Relaxed structures: Hg4MgSeTe4

A uniaxial stress strained Hg4MgSeTe4 along [110]. Positive strain is tensile. Indices refer to the conventional cell of the ordered crystal (I-4). The atoms and the rest of the lattice relaxed, so that the only stress is the imposed one.

Hg4MgSeTe4 (I-4), relaxed in PBE (GPAW):
{"group": "I-4", "cell": {"a": 10.342, "c": 6.545}, "sites": [["Hg", "8g", 0.097, 0.1955, 0.2365], ["Mg", "2d", 0, 0.5, 0.75], ["Se", "2a", 0, 0, 0], ["Te", "8g", 0.0979, 0.7009, 0.5046]]}

Hg4MgSeTe4 (I-4), relaxed in LDA (CP2K):
{"group": "I-4", "cell": {"a": 10.093, "c": 6.385}, "sites": [["Hg", "8g", 0.0965, 0.194, 0.2339], ["Mg", "2d", 0, 0.5, 0.75], ["Se", "2a", 0, 0, 0], ["Te", "8g", 0.0986, 0.7031, 0.502]]}

Hg4MgSeTe4 (I-4), -1.5% uniaxial strain along [110], relaxed in PBE (GPAW):
{"group": "C2", "cell": {"a": 14.407, "b": 6.598, "c": 10.236, "beta": 134.22}, "sites": [["Hg", "4c", 0.0973, 0.2355, 0.2925], ["Hg", "4c", 0.1955, 0.7625, 0.0983], ["Mg", "2b", 0, 0.749, 0.5], ["Se", "2a", 0, 0.0008, 0], ["Te", "4c", 0.0977, 0.5054, 0.7987], ["Te", "4c", 0.2007, 0.9966, 0.603]]}

Hg4MgSeTe4 (I-4), -0.75% uniaxial strain along [110], relaxed in PBE (GPAW):
{"group": "C2", "cell": {"a": 14.516, "b": 6.571, "c": 10.29, "beta": 134.61}, "sites": [["Hg", "4c", 0.0971, 0.236, 0.2925], ["Hg", "4c", 0.1955, 0.763, 0.0984], ["Mg", "2b", 0, 0.7495, 0.5], ["Se", "2a", 0, 0.0004, 0], ["Te", "4c", 0.0978, 0.505, 0.7988], ["Te", "4c", 0.2008, 0.996, 0.603]]}

Hg4MgSeTe4 (I-4), +0.75% uniaxial strain along [110], relaxed in PBE (GPAW):
{"group": "C2", "cell": {"a": 14.606, "b": 6.516, "c": 10.353, "beta": 134.63}, "sites": [["Hg", "4c", 0.097, 0.7639, 0.2924], ["Hg", "4c", 0.1955, 0.237, 0.0986], ["Mg", "2b", 0, 0.2506, 0.5], ["Se", "2a", 0, 0.9996, 0], ["Te", "4c", 0.098, 0.4949, 0.7989], ["Te", "4c", 0.2008, 0.0042, 0.6028]]}

Hg4MgSeTe4 (I-4), +1.5% uniaxial strain along [110], relaxed in PBE (GPAW):
{"group": "C2", "cell": {"a": 14.59, "b": 6.488, "c": 10.368, "beta": 134.28}, "sites": [["Hg", "4c", 0.0969, 0.7643, 0.2924], ["Hg", "4c", 0.1955, 0.2374, 0.0987], ["Mg", "2b", 0, 0.2511, 0.5], ["Se", "2a", 0, 0.9992, 0], ["Te", "4c", 0.0981, 0.4943, 0.7991], ["Te", "4c", 0.2007, 0.0038, 0.6027]]}

Hg4MgSeTe4 (I-4), +1.5% uniaxial strain along [110], relaxed in r2SCAN (VASP):
{"group": "C2", "cell": {"a": 14.436, "b": 6.419, "c": 10.26, "beta": 134.28}, "sites": [["Hg", "4c", 0.0968, 0.7662, 0.2925], ["Hg", "4c", 0.1957, 0.2355, 0.0992], ["Mg", "2b", 0, 0.2513, 0.5], ["Se", "2a", 0, 0.9989, 0], ["Te", "4c", 0.0979, 0.4941, 0.7997], ["Te", "4c", 0.2013, 0.0041, 0.6036]]}

Hg4MgSeTe4 (I-4), +1.5% uniaxial strain along [110], other dimensions held, relaxed in PBE (GPAW):
{"group": "C2", "cell": {"a": 14.626, "b": 6.545, "c": 10.42, "beta": 134.57}, "sites": [["Hg", "4c", 0.0971, 0.7642, 0.2922], ["Hg", "4c", 0.1955, 0.2379, 0.0985], ["Mg", "2b", 0, 0.2514, 0.5], ["Se", "2a", 0, 0.9991, 0], ["Te", "4c", 0.098, 0.4944, 0.7991], ["Te", "4c", 0.2006, 0.0032, 0.6024]]}
